Relaxed structures: Li4AgInGe2

In Li4AgInGe2, every Ge atom was replaced by Si, Sn or Pb. Each began in the structure of Li4AgInGe2, and the atoms and the lattice relaxed within its symmetry.

Li4AgInSi2 (R-3m), held on the lattice of Li4AgInGe2, relaxed in PBEsol (VASP):
{"group": "R-3m", "cell": {"a": 4.444, "c": 21.861}, "sites": [["Ag", "3b", 0, 0, 0.5], ["In", "3a", 0, 0, 0], ["Li", "6c", 0, 0, 0.1276], ["Li", "6c", 0, 0, 0.3787], ["Si", "6c", 0, 0, 0.2495]]}
